Relaxed structures: ScAgGe

In ScAgGe, one Ge atom in 9 (next to 3 Ag and 6 Sc) was replaced by Si, Ga or As. All runs used one cell of 27 atoms, in which the atoms and the lattice relaxed.

Si substituting for Ge (next to 3 Ag and 6 Sc) in ScAgGe (P-62m), 1 in 9, relaxed in PBEsol (VASP):
{"group": "R3", "cell": {"a": 11.779, "c": 11.991}, "sites": [["Ag", "9b", 0.168, 0.4176, 0.4995], ["Ag", "9b", 0.1687, 0.4174, 0.1671], ["Ag", "9b", 0.1711, 0.423, 0.8334], ["Ge", "3a", 0, 0, 0.5004], ["Ge", "3a", 0, 0, 0.8329], ["Ge", "9b", 0.0003, 0.3342, 0.6666], ["Ge", "9b", 0.0007, 0.6673, 0.8333], ["Sc", "9b", 0.054, 0.8609, 0.3333], ["Sc", "9b", 0.054, 0.861, 0], ["Sc", "9b", 0.0548, 0.8603, 0.6667], ["Si", "3a", 0, 0, 0.1668]]}

Ga substituting for Ge (next to 3 Ag and 6 Sc) in ScAgGe (P-62m), 1 in 9, relaxed in PBEsol (VASP):
{"group": "R3", "cell": {"a": 11.815, "c": 11.987}, "sites": [["Ag", "9b", 0.168, 0.4179, 0.4994], ["Ag", "9b", 0.1689, 0.4174, 0.1669], ["Ag", "9b", 0.1694, 0.4195, 0.8337], ["Ga", "3a", 0, 0, 0.167], ["Ge", "3a", 0, 0, 0.4998], ["Ge", "3a", 0, 0, 0.8332], ["Ge", "9b", 0.0003, 0.6676, 0.8333], ["Ge", "9b", 0.001, 0.3341, 0.6667], ["Sc", "9b", 0.0536, 0.8606, 0.0002], ["Sc", "9b", 0.0543, 0.8605, 0.3334], ["Sc", "9b", 0.0543, 0.8608, 0.6664]]}

As substituting for Ge (next to 3 Ag and 6 Sc) in ScAgGe (P-62m), 1 in 9, relaxed in PBEsol (VASP):
{"group": "R3", "cell": {"a": 11.792, "c": 12.006}, "sites": [["Ag", "9b", 0.1665, 0.4135, 0.833], ["Ag", "9b", 0.1683, 0.4178, 0.1665], ["Ag", "9b", 0.1694, 0.4173, 0.5005], ["As", "3a", 0, 0, 0.1664], ["Ge", "3a", 0, 0, 0.4995], ["Ge", "3a", 0, 0, 0.8341], ["Ge", "9b", 0.0002, 0.3342, 0], ["Ge", "9b", 0.001, 0.6673, 0.1667], ["Sc", "9b", 0.0543, 0.8599, 0.3333], ["Sc", "9b", 0.0543, 0.8607, 0.6667], ["Sc", "9b", 0.0551, 0.8598, 0.9999]]}
